Na3V4O8 (Pmmn)

The starting structure is that of Na3Co4O8 (Pmmn), with Co replaced by V.

VASP relaxed the atoms and the lattice in PBE+U, with PBE PAW potentials (O, Na_pv, V_pv), a 520 eV cutoff, Gaussian smearing of 0.05 eV, U = 3.25 eV on V d and 8×2×2 k-points along the computed cell's own vectors. r2SCAN was run once at that geometry, with no U, from the same starting spins. The spins are collinear and spin–orbit coupling is left out, so no moment has an orbital part. An atom's moment is the part within a sphere round it, so the atoms' moments needn't add up to the cell's. In a test, such moments on V to Ni lay typically 0.2 to 0.4 μB from measured ordered moments. In a test, a search of spin orders like the one below ended with antiparallel spins for three in four known antiferromagnets, and with parallel ones for seven in eight ferromagnets.

Computing times, on virtual CPUs of a shared server
Method | k-points | Work | Runs | Total CPU time
PBE+U (VASP) | 8×2×2 | 1 cell of 30 atoms, relaxed | 8 | 16 h
r2SCAN (VASP) | 8×2×2 | 1 cell of 30 atoms, fixed geometry | 1 | 2.5 h
A total includes any relaxation, mostly from another method's geometry, and further runs for band edges, spin states, other properties or references, whose cells and meshes can differ.

In a metal, r2SCAN tends to overstate moments. The PBE+U formation energy is against the pure elements, each relaxed by the same method but with no U on V. It includes the fitted corrections of Wang et al. (2021) that the Materials Project uses: −0.687 eV for each O and −1.700 eV for each V. In a test on known compounds, such values lay typically 0.05 eV per atom from measured enthalpies, and over 0.18 in one case of ten. It doesn't show whether the crystal is stable against other compounds.

The crystal is orthorhombic, Pmmn (No. 59, origin choice 1), with a = 3.076 Å, b = 11.276 Å, c = 10.188 Å. These and the sites are of the conventional cell, and the computed one has 30 atoms.

Element | Site | Position | Spin moment in PBE+U (μB) | Spin moment in r2SCAN (μB)
O | 4e | 0, 0.1598, 0.2978 | −0.01 | −0.01
O | 4e | 0, 0.1503, 0.7846 | −0.03 | −0.01
O | 4e | 0, 0.3466, 0.4631 | −0.03 | −0.02
O | 4e | 0, 0.3449, 0.9594 | −0.01 | −0.01
Na | 2b | 1/2, 0, 0.3401 | 0.00 | 0.00
Na | 2b | 0, 1/2, 0.3053 | 0.00 | 0.00
Na | 2a | 0, 0, 0.9850 | 0.00 | 0.00
V | 4e | 0, 0.2482, 0.1269 | 1.84 | 1.73
V | 4e | 0, 0.2445, 0.6210 | 1.56 | 1.57

Net spin moment of the 30-atom cell: PBE+U gives 14.00 μB, r2SCAN gives 14.00 μB
Formation energy: PBE+U gives −2.368 eV/atom
Volume: PBE+U gives 11.78 Å³ per atom

In PBE+U the state given has parallel spins, and no gap or one of under 0.1 eV. Its spins started with sizes of 3 μB on V. The crystal was first relaxed from a start with parallel spins, and two other patterns of signs were then tried at that geometry. The first state is the one given. The nearest other had antiparallel spins that cancel, and lay within 1 meV per atom of V of it, above or below. So small a difference leaves the true order open. The relaxation kept the symmetry of the atoms and their starting spins. Any distortions of under 0.02 Å were then averaged out.